Trigonal Co2NiIn2 from first principles

Co2NiIn2 was built from Co2NiAl2 (Cm; itself made from Al by substitution) by replacing Al by In.

Our DFT code relaxed the cell in r2SCAN, with our DFT code's soft PAW datasets, plane waves to 500 eV, Gaussian smearing of 0.1 eV. That geometry also served for PBEsol+SOC (VASP). A copy was also relaxed with PBEsol (our DFT code).

Computing times, on virtual CPUs of a shared Intel Xeon server
Method | k-points | One run
r2SCAN (our DFT code) | 11×11×11 | 3.2 min on 2 CPUs
PBEsol (our DFT code) | 11×11×11 | 2.8 min on 1 CPU
PBEsol+SOC (VASP) | 11×11×11 | not given
r2SCAN+rVV10 (our DFT code) | 11×11×11 | 3.5 min on 4 CPUs
PBEsol+DMFT (w2dynamics) | 12×12×12 | not given
One run is the wall time to compute the 5-atom cell from scratch, at fixed geometry with those k-points, plus any analysis of its bands, orbitals and charges, which differs between methods. DMFT's k-points and times are for primitive cells, which can have fewer atoms, and one run covers its bands and all the iterations of its loop.

A machine-learned potential finds that this structure, once disturbed, distorts and gains at least 36 meV per atom. r2SCAN tends to overstate a metal's moments. Bulk Co2NiIn2 was computed with parallel spins. At its relaxed geometry under PBEsol, one antiparallel start ends about 25 meV per magnetic atom higher, and no other order was tried. That test may not hold for r2SCAN, which finds much larger moments.

data_Co2NiIn2
_symmetry_space_group_name_H-M 'R3m'
_symmetry_Int_Tables_number 160
_cell_length_a 4.312
_cell_length_b 4.312
_cell_length_c 13.854
_cell_angle_alpha 90
_cell_angle_beta 90
_cell_angle_gamma 120
loop_
_atom_site_label
_atom_site_fract_x
_atom_site_fract_y
_atom_site_fract_z
In1 0 0 0.0017
In2 0 0 0.7973
Co1 0 0 0.3997
Co2 0 0 0.2157
Ni1 0 0 0.5856

Property | r2SCAN | PBEsol | PBEsol+SOC
Formation energy (eV/atom) | 0.158 | 0.184 | n/a
Spin moment per atom (μB) | 0.73 | 0.55 | 0.57
Volume per atom (Å³) | 14.87 | 14.20 | n/a
Bulk modulus (GPa) | n/a | 130 | n/a

It has no band gap in r2SCAN, and the states at the Fermi level are mainly Co d and Ni d. OptPBE-vdW in the program VASP disagrees on the volume per atom, giving 15.97 Å³. Dynamical mean-field theory (PBEsol+DMFT in w2dynamics; U = 7.3 eV and J = 0.88 eV on Co d; U = 8.5 eV and J = 0.93 eV on Ni d) describes the paramagnet at 600 K. Such results depend on U and J. The paramagnet is a metal whose quasiparticles are damped, so its mass enhancement is rough. It has a mass enhancement of 4.7 and unscreened d moments of up to 1.5 μB.

At 0 K, r2SCAN finds no imaginary vibration at the zone centre, though the machine-learned potential PET-OMat-S finds it unstable, with imaginary vibration in a supercell of 40 atoms (down to 30i cm⁻¹). In r2SCAN it is unstable against its elements.